Relaxed structures: TiNb7

Films of TiNb7 with (100) faces were cut to different thicknesses. Each has the bulk's composition, and bare surfaces. Indices refer to the conventional cell of the ordered crystal (I4/mmm). On the cubic axes of the simpler crystal in which Ti and Nb aren't told apart, (100) is of the type {110}. The in-plane lattice was held at the bulk's, and all atoms relaxed.

TiNb7 (I4/mmm), relaxed in r2SCAN:
{"group": "I4/mmm", "cell": {"a": 4.66, "c": 13.184}, "sites": [["Nb", "2b", 0, 0, 0.5], ["Nb", "4e", 0, 0, 0.2473], ["Nb", "8g", 0, 0.5, 0.1261], ["Ti", "2a", 0, 0, 0]]}

The (100) surface of TiNb7 (I4/mmm), 4.6 Å film, relaxed in r2SCAN:
16
Lattice="13.184 0 0 0 4.66 0 0 0 15.3076" pbc="T T F"
Nb 4.912 0 6.55
Nb 8.272 0 6.55
Nb 1.668 0 6.598
Nb 11.516 0 6.598
Nb 3.301 2.33 6.586
Ti 6.592 2.33 6.609
Nb 9.883 2.33 6.586
Nb 0 2.33 6.722
Nb 6.592 0 8.586
Ti 0 0 8.699
Nb 3.291 0 8.721
Nb 9.893 0 8.721
Nb 4.924 2.33 8.709
Nb 8.26 2.33 8.709
Nb 1.68 2.33 8.758
Nb 11.504 2.33 8.758

The (100) surface of TiNb7 (I4/mmm), 4.6 Å film, relaxed in PBEsol:
16
Lattice="13.0482 0 0 0 4.6151 0 0 0 15.3076" pbc="T T F"
Nb 1.635 0 6.616
Nb 4.864 0 6.568
Nb 8.184 0 6.568
Nb 11.414 0 6.616
Nb 3.267 2.308 6.591
Ti 6.524 2.308 6.593
Nb 9.781 2.308 6.591
Nb 0 2.308 6.696
Nb 6.524 0 8.611
Ti 0 0 8.715
Nb 3.257 0 8.717
Nb 9.791 0 8.717
Nb 1.66 2.308 8.74
Nb 4.889 2.308 8.691
Nb 8.159 2.308 8.691
Nb 11.388 2.308 8.74

The (100) surface of TiNb7 (I4/mmm), 6.9 Å film, relaxed in r2SCAN:
24
Lattice="13.184 0 0 0 4.66 0 0 0 17.6152" pbc="T T F"
Nb 3.31 2.33 6.517
Nb 9.874 2.33 6.517
Nb 1.654 0 6.553
Nb 4.873 0 6.581
Nb 8.311 0 6.581
Nb 11.53 0 6.553
Nb 0 2.33 6.608
Ti 6.592 2.33 6.616
Ti 0 0 8.808
Nb 3.25 0 8.808
Nb 6.592 0 8.808
Nb 9.934 0 8.808
Nb 1.646 2.33 8.808
Nb 4.92 2.33 8.808
Nb 8.264 2.33 8.808
Nb 11.538 2.33 8.808
Nb 4.873 0 11.034
Nb 8.311 0 11.034
Nb 0 2.33 11.007
Ti 6.592 2.33 10.999
Nb 1.654 0 11.062
Nb 11.53 0 11.062
Nb 3.31 2.33 11.098
Nb 9.874 2.33 11.098

The (100) surface of TiNb7 (I4/mmm), 6.9 Å film, relaxed in PBEsol:
24
Lattice="13.0482 0 0 0 4.6151 0 0 0 17.6152" pbc="T T F"
Nb 3.274 2.308 6.538
Nb 9.774 2.308 6.538
Nb 1.633 0 6.567
Nb 4.834 0 6.592
Nb 8.214 0 6.592
Nb 11.415 0 6.567
Nb 0 2.308 6.62
Ti 6.524 2.308 6.614
Ti 0 0 8.808
Nb 3.221 0 8.808
Nb 6.524 0 8.808
Nb 9.827 0 8.808
Nb 1.63 2.308 8.808
Nb 4.879 2.308 8.808
Nb 8.169 2.308 8.808
Nb 11.418 2.308 8.808
Nb 1.633 0 11.048
Nb 4.834 0 11.023
Nb 8.214 0 11.023
Nb 11.415 0 11.048
Nb 0 2.308 10.995
Ti 6.524 2.308 11.002
Nb 3.274 2.308 11.078
Nb 9.774 2.308 11.078

The (100) surface of TiNb7 (I4/mmm), 9.2 Å film, relaxed in r2SCAN:
32
Lattice="13.184 0 0 0 4.66 0 0 0 19.9227" pbc="T T F"
Nb 3.315 2.33 6.543
Nb 9.869 2.33 6.543
Nb 1.643 0 6.561
Nb 4.859 0 6.615
Nb 8.325 0 6.615
Nb 11.541 0 6.561
Nb 0 2.33 6.65
Ti 6.592 2.33 6.571
Ti 0 0 8.791
Nb 3.247 0 8.806
Nb 6.592 0 8.763
Nb 9.937 0 8.806
Nb 1.64 2.33 8.795
Nb 4.921 2.33 8.755
Nb 8.263 2.33 8.755
Nb 11.544 2.33 8.795
Nb 4.952 0 11.128
Nb 8.232 0 11.128
Nb 3.345 2.33 11.117
Ti 6.592 2.33 11.132
Nb 9.839 2.33 11.117
Nb 1.671 0 11.167
Nb 11.513 0 11.167
Nb 0 2.33 11.159
Nb 6.592 0 13.273
Nb 1.733 2.33 13.307
Nb 11.451 2.33 13.307
Ti 0 0 13.352
Nb 3.277 0 13.38
Nb 9.907 0 13.38
Nb 4.949 2.33 13.362
Nb 8.235 2.33 13.362

The (100) surface of TiNb7 (I4/mmm), 9.2 Å film, relaxed in PBEsol:
32
Lattice="13.0482 0 0 0 4.6151 0 0 0 19.9227" pbc="T T F"
Nb 1.634 0 6.587
Nb 4.833 0 6.624
Nb 8.216 0 6.624
Nb 11.415 0 6.587
Nb 3.277 2.308 6.565
Ti 6.524 2.308 6.584
Nb 9.772 2.308 6.565
Nb 0 2.308 6.665
Ti 0 0 8.798
Nb 3.222 0 8.809
Nb 6.524 0 8.781
Nb 9.826 0 8.809
Nb 1.625 2.308 8.809
Nb 4.88 2.308 8.77
Nb 8.168 2.308 8.77
Nb 11.423 2.308 8.809
Nb 4.899 0 11.114
Nb 8.149 0 11.114
Nb 0 2.308 11.141
Nb 3.302 2.308 11.113
Ti 6.524 2.308 11.125
Nb 9.746 2.308 11.113
Nb 1.644 0 11.153
Nb 11.405 0 11.153
Ti 0 0 13.339
Nb 6.524 0 13.258
Nb 1.692 2.308 13.298
Nb 4.891 2.308 13.336
Nb 8.158 2.308 13.336
Nb 11.357 2.308 13.298
Nb 3.247 0 13.358
Nb 9.801 0 13.358

The (100) surface of TiNb7 (I4/mmm), 11.5 Å film, relaxed in r2SCAN:
40
Lattice="13.184 0 0 0 4.66 0 0 0 22.2303" pbc="T T F"
Nb 1.654 0 6.539
Nb 11.53 0 6.539
Nb 3.318 2.33 6.528
Nb 9.866 2.33 6.528
Nb 4.843 0 6.6
Nb 8.341 0 6.6
Nb 0 2.33 6.638
Ti 6.592 2.33 6.562
Ti 0 0 8.727
Nb 3.258 0 8.806
Nb 6.592 0 8.766
Nb 9.926 0 8.806
Nb 1.651 2.33 8.798
Nb 4.935 2.33 8.759
Nb 8.249 2.33 8.759
Nb 11.533 2.33 8.798
Nb 1.651 0 11.115
Nb 4.961 0 11.115
Nb 8.223 0 11.115
Nb 11.533 0 11.115
Nb 0 2.33 11.115
Nb 3.347 2.33 11.115
Ti 6.592 2.33 11.115
Nb 9.837 2.33 11.115
Nb 3.258 0 13.425
Nb 9.926 0 13.425
Nb 1.651 2.33 13.432
Nb 11.533 2.33 13.432
Ti 0 0 13.503
Nb 6.592 0 13.464
Nb 4.935 2.33 13.472
Nb 8.249 2.33 13.472
Nb 4.843 0 15.63
Nb 8.341 0 15.63
Nb 0 2.33 15.592
Nb 1.654 0 15.692
Nb 11.53 0 15.692
Nb 3.318 2.33 15.702
Ti 6.592 2.33 15.668
Nb 9.866 2.33 15.702

The (100) surface of TiNb7 (I4/mmm), 11.5 Å film, relaxed in PBEsol:
40
Lattice="13.0482 0 0 0 4.6151 0 0 0 22.2303" pbc="T T F"
Nb 1.634 0 6.571
Nb 4.814 0 6.629
Nb 8.234 0 6.629
Nb 11.414 0 6.571
Nb 3.281 2.308 6.562
Ti 6.524 2.308 6.579
Nb 9.767 2.308 6.562
Nb 0 2.308 6.662
Ti 0 0 8.759
Nb 3.227 0 8.818
Nb 6.524 0 8.798
Nb 9.821 0 8.818
Nb 1.636 2.308 8.819
Nb 4.889 2.308 8.78
Nb 8.159 2.308 8.78
Nb 11.413 2.308 8.819
Nb 1.628 0 11.115
Nb 4.902 0 11.115
Nb 8.146 0 11.115
Nb 11.42 0 11.115
Nb 0 2.308 11.115
Nb 3.308 2.308 11.115
Ti 6.524 2.308 11.115
Nb 9.74 2.308 11.115
Nb 3.227 0 13.413
Nb 6.524 0 13.432
Nb 9.821 0 13.413
Nb 1.636 2.308 13.412
Nb 4.889 2.308 13.45
Nb 8.159 2.308 13.45
Nb 11.413 2.308 13.412
Ti 0 0 13.471
Nb 4.814 0 15.602
Nb 8.234 0 15.602
Nb 0 2.308 15.568
Nb 1.634 0 15.659
Nb 11.414 0 15.659
Nb 3.281 2.308 15.668
Ti 6.524 2.308 15.651
Nb 9.767 2.308 15.668
